Trigonal HfRuN2 from first principles

HfRuN2 was derived from HfTiN2 (P-6m2; itself made from HfN by substitution) by replacing Ti by Nb, then replacing Nb by Ru.

Method
We optimised the atoms and lattice with plane-wave PBEsol in GPAW, keeping the symmetry. For comparison we relaxed it with the machine-learned potential PET-OMat-S and RPBE (VASP).

Computing times, on virtual CPUs of a shared server
Method | k-points | One run
PBEsol (GPAW) | 13×13×6 | 2.2 min on 2 CPUs
RPBE (VASP) | 13×13×6 | not given
r2SCAN+rVV10 (VASP) | 13×13×6 | not given
PET-OMat-S | n/a | under 1 s on 1 CPU
One run is the wall time to compute the 4-atom cell from scratch, at fixed geometry with those k-points, plus any analysis of its bands, orbitals and charges, which differs between methods.

A machine-learned potential finds that this structure, once disturbed, distorts and gains at least 198 meV per atom. The Fermi velocity is from interpolated bands, which at times puts it 10 to 20% too low. The density of states is a broadened average over interpolated bands, and can be 20% or more from the value at the Fermi level itself.

Structure
Trigonal, P3m1 (No. 156), with a = 3.139 Å, c = 5.290 Å
N 1a (0, 0, 0.723), 1a (0, 0, 0.213)
Ru 1b (1/3, 2/3, 0.562)
Hf 1c (2/3, 1/3, 0.002)

Properties
Property | Method and value
Formation energy (eV/atom) | PBEsol gives −0.449, PET-OMat-S gives −0.414, RPBE gives −0.220
Volume per atom (Å³) | PBEsol gives 11.29, PET-OMat-S gives 11.85, RPBE gives 12.05
Density of states at E_F (states/eV per atom) | PBEsol gives 0.26, RPBE gives 0.35
Mean Fermi velocity (10⁵ m/s) | PBEsol gives 2.7, RPBE gives 2.6

It has no band gap in PBEsol. In VASP, PBEsol gives a formation energy of −0.518 eV/atom.

Stability
At 0 K, PET-OMat-S finds it unstable, with imaginary vibration at the zone centre (down to 91i cm⁻¹).